Relaxed structures: Al5GaN5As

Biaxial strain was applied to Al5GaN5As in the (001) plane. Positive strain is tensile. Indices refer to the conventional cell of the ordered crystal (P1). The atoms and the rest of the lattice relaxed, so that the only stress is the imposed one.

Al5GaN5As (P1), relaxed in r2SCAN+D3(BJ)-ATM:
12
Lattice="-3.6926 -4.197 0.0058 -5.5859 -0.0045 0.0058 1.8068 0.8102 -6.185" pbc="T T T"
Ga -2.04 0.706 -5.696
N -0.197 0.276 -5.228
Al -2.89 -2.349 -4.822
N -6.695 -2.577 -4.164
Al -0.481 -0.824 -3.686
As -3.908 -1.301 -3.086
Al -6.53 -3.565 -2.476
N -1.118 -0.08 -1.973
Al -3.811 -2.763 -1.354
N -7.544 -2.973 -0.965
Al -6.66 -1.375 -0.487
N -4.806 -1.832 -0.011

Al5GaN5As (P1), -2.4% biaxial strain in the (001) plane, relaxed in HSE06:
12
Lattice="-3.6059 -4.1017 -0.0418 -5.4579 -0.0017 -0.0425 1.7098 0.7673 -6.2965" pbc="T T T"
Ga -2.044 0.672 -5.828
N -0.229 0.242 -5.343
Al -2.856 -2.31 -4.963
N -6.564 -2.537 -4.323
Al -0.517 -0.801 -3.77
As -3.841 -1.295 -3.191
Al -6.405 -3.467 -2.598
N -1.118 -0.098 -2.021
Al -3.744 -2.708 -1.422
N -7.381 -2.918 -1.058
Al -6.512 -1.342 -0.563
N -4.692 -1.788 -0.056

Al5GaN5As (P1), -2.4% biaxial strain in the (001) plane, relaxed in PBEsol:
12
Lattice="-3.6073 -4.107 -0.0468 -5.462 0.0001 -0.0471 1.7057 0.7651 -6.3121" pbc="T T T"
Ga -2.052 0.67 -5.846
N -0.234 0.24 -5.36
Al -2.862 -2.316 -4.981
N -6.57 -2.545 -4.343
Al -0.527 -0.8 -3.782
As -3.846 -1.296 -3.204
Al -6.409 -3.467 -2.613
N -1.12 -0.103 -2.026
Al -3.746 -2.712 -1.429
N -7.385 -2.923 -1.066
Al -6.515 -1.342 -0.57
N -4.696 -1.786 -0.061

Al5GaN5As (P1), -2.4% biaxial strain in the (001) plane, relaxed in r2SCAN:
12
Lattice="-3.6142 -4.1069 -0.0382 -5.4664 -0.0052 -0.0383 1.7179 0.7703 -6.3015" pbc="T T T"
Ga -2.043 0.674 -5.829
N -0.224 0.244 -5.345
Al -2.859 -2.31 -4.963
N -6.575 -2.542 -4.318
Al -0.509 -0.803 -3.771
As -3.844 -1.301 -3.19
Al -6.418 -3.482 -2.594
N -1.117 -0.098 -2.021
Al -3.752 -2.709 -1.42
N -7.394 -2.923 -1.054
Al -6.524 -1.345 -0.559
N -4.702 -1.792 -0.053

Al5GaN5As (P1), -2.4% biaxial strain in the (001) plane, relaxed in r2SCAN+D3(BJ)-ATM:
12
Lattice="-3.6038 -4.0962 -0.0397 -5.4517 -0.0044 -0.0399 1.7112 0.7673 -6.2864" pbc="T T T"
Ga -2.04 0.672 -5.816
N -0.225 0.243 -5.333
Al -2.853 -2.305 -4.952
N -6.557 -2.536 -4.311
Al -0.511 -0.8 -3.763
As -3.835 -1.296 -3.184
Al -6.4 -3.471 -2.591
N -1.115 -0.098 -2.017
Al -3.741 -2.703 -1.418
N -7.373 -2.915 -1.054
Al -6.506 -1.341 -0.559
N -4.689 -1.786 -0.055

Al5GaN5As (P1), -1.2% biaxial strain in the (001) plane, relaxed in HSE06:
12
Lattice="-3.6503 -4.1521 -0.0208 -5.5251 -0.0017 -0.0214 1.7563 0.7882 -6.2445" pbc="T T T"
Ga -2.046 0.688 -5.768
N -0.216 0.259 -5.29
Al -2.876 -2.333 -4.898
N -6.635 -2.558 -4.252
Al -0.503 -0.814 -3.731
As -3.878 -1.297 -3.143
Al -6.47 -3.515 -2.543
N -1.12 -0.089 -1.999
Al -3.779 -2.738 -1.392
N -7.466 -2.946 -1.016
Al -6.59 -1.359 -0.529
N -4.751 -1.811 -0.036

Al5GaN5As (P1), -1.2% biaxial strain in the (001) plane, relaxed in PBEsol:
12
Lattice="-3.6517 -4.1575 -0.0249 -5.5292 0.0001 -0.0251 1.7532 0.7863 -6.2578" pbc="T T T"
Ga -2.053 0.686 -5.783
N -0.221 0.257 -5.304
Al -2.881 -2.339 -4.914
N -6.639 -2.565 -4.27
Al -0.512 -0.814 -3.742
As -3.884 -1.297 -3.154
Al -6.473 -3.515 -2.555
N -1.122 -0.093 -2.003
Al -3.78 -2.743 -1.398
N -7.47 -2.951 -1.022
Al -6.592 -1.359 -0.534
N -4.754 -1.809 -0.04

Al5GaN5As (P1), -1.2% biaxial strain in the (001) plane, relaxed in r2SCAN:
12
Lattice="-3.6588 -4.1574 -0.0173 -5.5338 -0.0053 -0.0173 1.7642 0.7911 -6.2504" pbc="T T T"
Ga -2.045 0.691 -5.77
N -0.211 0.261 -5.293
Al -2.879 -2.333 -4.899
N -6.645 -2.563 -4.247
Al -0.495 -0.816 -3.733
As -3.882 -1.303 -3.142
Al -6.484 -3.53 -2.54
N -1.12 -0.088 -2
Al -3.787 -2.74 -1.39
N -7.48 -2.952 -1.013
Al -6.602 -1.362 -0.525
N -4.761 -1.814 -0.033

Al5GaN5As (P1), -1.2% biaxial strain in the (001) plane, relaxed in r2SCAN+D3(BJ)-ATM:
12
Lattice="-3.6483 -4.1466 -0.0186 -5.5188 -0.0045 -0.0187 1.7577 0.7882 -6.2347" pbc="T T T"
Ga -2.042 0.688 -5.756
N -0.212 0.259 -5.28
Al -2.872 -2.328 -4.888
N -6.627 -2.557 -4.24
Al -0.496 -0.813 -3.724
As -3.872 -1.298 -3.136
Al -6.465 -3.518 -2.536
N -1.117 -0.089 -1.995
Al -3.776 -2.733 -1.388
N -7.459 -2.944 -1.012
Al -6.583 -1.358 -0.525
N -4.748 -1.809 -0.034

Al5GaN5As (P1), +1.2% biaxial strain in the (001) plane, relaxed in HSE06:
12
Lattice="-3.739 -4.253 0.0309 -5.6593 -0.0018 0.0305 1.857 0.8333 -6.1455" pbc="T T T"
Ga -2.041 0.727 -5.647
N -0.184 0.292 -5.185
Al -2.909 -2.375 -4.765
N -6.768 -2.6 -4.097
Al -0.471 -0.835 -3.654
As -3.948 -1.301 -3.041
Al -6.598 -3.607 -2.418
N -1.121 -0.071 -1.953
Al -3.848 -2.797 -1.322
N -7.635 -3.005 -0.917
Al -6.745 -1.392 -0.448
N -4.867 -1.857 0.013

Al5GaN5As (P1), +1.2% biaxial strain in the (001) plane, relaxed in PBEsol:
12
Lattice="-3.7404 -4.2585 0.0286 -5.6635 0.0001 0.0287 1.8561 0.8322 -6.1545" pbc="T T T"
Ga -2.046 0.725 -5.657
N -0.187 0.291 -5.195
Al -2.913 -2.381 -4.775
N -6.772 -2.606 -4.109
Al -0.478 -0.836 -3.661
As -3.953 -1.3 -3.047
Al -6.599 -3.608 -2.424
N -1.122 -0.074 -1.954
Al -3.848 -2.801 -1.325
N -7.639 -3.008 -0.919
Al -6.747 -1.392 -0.449
N -4.871 -1.855 0.011

Al5GaN5As (P1), +1.2% biaxial strain in the (001) plane, relaxed in r2SCAN:
12
Lattice="-3.7477 -4.2584 0.0334 -5.6682 -0.0055 0.0335 1.8637 0.8357 -6.1532" pbc="T T T"
Ga -2.041 0.729 -5.65
N -0.179 0.294 -5.19
Al -2.913 -2.375 -4.767
N -6.78 -2.604 -4.095
Al -0.463 -0.837 -3.657
As -3.953 -1.308 -3.042
Al -6.613 -3.621 -2.417
N -1.122 -0.071 -1.956
Al -3.857 -2.799 -1.321
N -7.649 -3.011 -0.915
Al -6.758 -1.396 -0.446
N -4.878 -1.861 0.015

Al5GaN5As (P1), +1.2% biaxial strain in the (001) plane, relaxed in r2SCAN+D3(BJ)-ATM:
12
Lattice="-3.7369 -4.2474 0.0331 -5.6529 -0.0046 0.0331 1.8583 0.8332 -6.1365" pbc="T T T"
Ga -2.037 0.726 -5.636
N -0.18 0.293 -5.176
Al -2.905 -2.37 -4.755
N -6.761 -2.598 -4.085
Al -0.464 -0.834 -3.647
As -3.943 -1.303 -3.034
Al -6.593 -3.61 -2.411
N -1.119 -0.072 -1.95
Al -3.845 -2.792 -1.318
N -7.628 -3.002 -0.913
Al -6.738 -1.391 -0.444
N -4.864 -1.855 0.015

Al5GaN5As (P1), +2.4% biaxial strain in the (001) plane, relaxed in HSE06:
12
Lattice="-3.7835 -4.3035 0.0608 -5.7265 -0.0019 0.0604 1.9112 0.8575 -6.0971" pbc="T T T"
Ga -2.035 0.749 -5.585
N -0.164 0.31 -5.133
Al -2.923 -2.394 -4.696
N -6.832 -2.62 -4.014
Al -0.452 -0.844 -3.614
As -3.981 -1.304 -2.986
Al -6.661 -3.651 -2.349
N -1.121 -0.062 -1.928
Al -3.883 -2.825 -1.283
N -7.719 -3.035 -0.861
Al -6.824 -1.408 -0.401
N -4.925 -1.881 0.042

Al5GaN5As (P1), +2.4% biaxial strain in the (001) plane, relaxed in PBEsol:
12
Lattice="-3.7849 -4.309 0.0603 -5.7308 0 0.0606 1.9124 0.8573 -6.1039" pbc="T T T"
Ga -2.038 0.747 -5.592
N -0.166 0.31 -5.139
Al -2.926 -2.4 -4.702
N -6.835 -2.625 -4.022
Al -0.459 -0.844 -3.62
As -3.985 -1.301 -2.99
Al -6.661 -3.652 -2.351
N -1.121 -0.065 -1.928
Al -3.881 -2.83 -1.284
N -7.722 -3.038 -0.86
Al -6.826 -1.408 -0.4
N -4.93 -1.879 0.041

Al5GaN5As (P1), +2.4% biaxial strain in the (001) plane, relaxed in r2SCAN:
12
Lattice="-3.7923 -4.309 0.0623 -5.7356 -0.0056 0.0625 1.9169 0.8595 -6.106" pbc="T T T"
Ga -2.035 0.75 -5.59
N -0.16 0.311 -5.139
Al -2.927 -2.394 -4.7
N -6.844 -2.624 -4.014
Al -0.446 -0.845 -3.619
As -3.986 -1.31 -2.989
Al -6.676 -3.665 -2.35
N -1.122 -0.063 -1.932
Al -3.892 -2.828 -1.283
N -7.734 -3.041 -0.86
Al -6.836 -1.412 -0.401
N -4.936 -1.886 0.043

Al5GaN5As (P1), +2.4% biaxial strain in the (001) plane, relaxed in r2SCAN+D3(BJ)-ATM:
12
Lattice="-3.7814 -4.2978 0.0628 -5.7201 -0.0047 0.063 1.9123 0.8574 -6.0885" pbc="T T T"
Ga -2.03 0.748 -5.574
N -0.16 0.31 -5.124
Al -2.919 -2.389 -4.686
N -6.825 -2.618 -4.002
Al -0.446 -0.842 -3.608
As -3.975 -1.305 -2.979
Al -6.656 -3.654 -2.342
N -1.118 -0.063 -1.926
Al -3.88 -2.821 -1.279
N -7.711 -3.032 -0.856
Al -6.816 -1.407 -0.398
N -4.923 -1.88 0.043

Al5GaN5As (P1), +2.4% biaxial strain in the (001) plane, other dimensions held, relaxed in HSE06:
12
Lattice="-3.7833 -4.3034 0.0037 -5.7264 -0.0018 0.0032 1.8486 0.8295 -6.1944" pbc="T T T"
Ga -2.088 0.726 -5.707
N -0.21 0.287 -5.234
Al -2.964 -2.412 -4.828
N -6.871 -2.635 -4.172
Al -0.487 -0.858 -3.694
As -4.011 -1.322 -3.092
Al -6.691 -3.663 -2.481
N -1.147 -0.073 -1.981
Al -3.905 -2.833 -1.363
N -7.733 -3.041 -0.971
Al -6.831 -1.412 -0.49
N -4.924 -1.883 -0.014

Al5GaN5As (P1), +2.4% biaxial strain in the (001) plane, other dimensions held, relaxed in PBEsol:
12
Lattice="-3.7847 -4.3089 -0.0001 -5.7307 0.0001 -0.0001 1.8461 0.8279 -6.2055" pbc="T T T"
Ga -2.095 0.723 -5.721
N -0.215 0.286 -5.246
Al -2.969 -2.418 -4.841
N -6.876 -2.642 -4.188
Al -0.496 -0.859 -3.703
As -4.017 -1.321 -3.102
Al -6.692 -3.664 -2.491
N -1.148 -0.076 -1.984
Al -3.905 -2.838 -1.368
N -7.738 -3.044 -0.977
Al -6.833 -1.411 -0.495
N -4.928 -1.881 -0.018

Al5GaN5As (P1), +2.4% biaxial strain in the (001) plane, other dimensions held, relaxed in r2SCAN:
12
Lattice="-3.7921 -4.3089 0.0069 -5.7354 -0.0055 0.0069 1.8561 0.8323 -6.2012" pbc="T T T"
Ga -2.087 0.728 -5.71
N -0.205 0.289 -5.238
Al -2.968 -2.411 -4.829
N -6.882 -2.64 -4.168
Al -0.48 -0.859 -3.696
As -4.015 -1.328 -3.092
Al -6.705 -3.677 -2.479
N -1.147 -0.073 -1.983
Al -3.914 -2.836 -1.361
N -7.748 -3.047 -0.968
Al -6.843 -1.415 -0.487
N -4.935 -1.889 -0.012

Al5GaN5As (P1), +2.4% biaxial strain in the (001) plane, other dimensions held, relaxed in r2SCAN+D3(BJ)-ATM:
12
Lattice="-3.7812 -4.2977 0.0059 -5.7199 -0.0046 0.0059 1.8499 0.8296 -6.185" pbc="T T T"
Ga -2.084 0.725 -5.696
N -0.206 0.288 -5.225
Al -2.96 -2.406 -4.817
N -6.863 -2.633 -4.159
Al -0.481 -0.857 -3.687
As -4.005 -1.323 -3.085
Al -6.686 -3.666 -2.474
N -1.144 -0.073 -1.978
Al -3.902 -2.829 -1.359
N -7.726 -3.038 -0.967
Al -6.824 -1.411 -0.487
N -4.922 -1.882 -0.012
